Crystal record: GaAl2BN4 (R3m)

This crystal was modelled from GaAl2BP4 (R3m; itself made from AlP by substitution) by replacing P by N.

Structure relaxed by r2SCAN in our DFT code. Also run on that structure: the hybrid HSE06 (VASP). Relaxed separately: PBEsol (our DFT code).

Computing times, on virtual CPUs of a shared AMD EPYC server
Method | k-points | One run
r2SCAN (our DFT code) | 9×9×9 | 43 s on 1 CPU
r2SCAN (VASP) | 9×9×9 | not given
PBEsol (our DFT code) | 9×9×9 | 32 s on 1 CPU
r2SCAN+SOC (our DFT code) | 9×9×9 | 1.9 min on 1 CPU
TASK (VASP) | 9×9×9 | not given
HSE06 (VASP) | 10×10×10 | not given
One run is the wall time to compute the 8-atom cell from scratch, at fixed geometry with those k-points, plus any analysis of its bands, orbitals and charges, which differs between methods. HSE06 (VASP) takes its exact exchange from every second k-point along each axis.

A machine-learned potential finds that this structure, once disturbed, distorts and gains at least 119 meV per atom. The hardness isn't simulated, but is estimated as 0.151 times the shear modulus, by Teter's empirical rule. In tests on known covalent crystals, that was typically within 20% of the measured hardness, and at times 50% off. It leaves out the hardening of real samples by alloying, dopants and other defects.

The crystal is trigonal, R3m (No. 160, hexagonal axes), with a = 3.003 Å, c = 29.416 Å. Its sites are B 3a (0, 0, 0.5046); Al 3a (0, 0, 0.9987), 3a (0, 0, 0.2454); N 3a (0, 0, 0.0618), 3a (0, 0, 0.8202), 3a (0, 0, 0.5561), 3a (0, 0, 0.3088); Ga 3a (0, 0, 0.7543).

Property | r2SCAN | HSE06 | PBEsol
Band gap (eV) | 3.21 | 3.93 | 2.55
Formation energy (eV/atom) | −1.040 | n/a | −0.954
Volume per atom (Å³) | 9.57 | n/a | 9.58
Bulk modulus (GPa) | n/a | n/a | 218
Vickers hardness estimate (GPa) | n/a | n/a | 14.0
Harmonic-mean electron mass (m_e) | 0.402 | n/a | 0.400

In r2SCAN the gap is indirect; the valence edge is mainly N p.

At 0 K, PBEsol finds no imaginary vibration at the zone centre, though the machine-learned potential PET-OMat-S finds it unstable, with imaginary vibration in a supercell of 32 atoms (down to 140i cm⁻¹).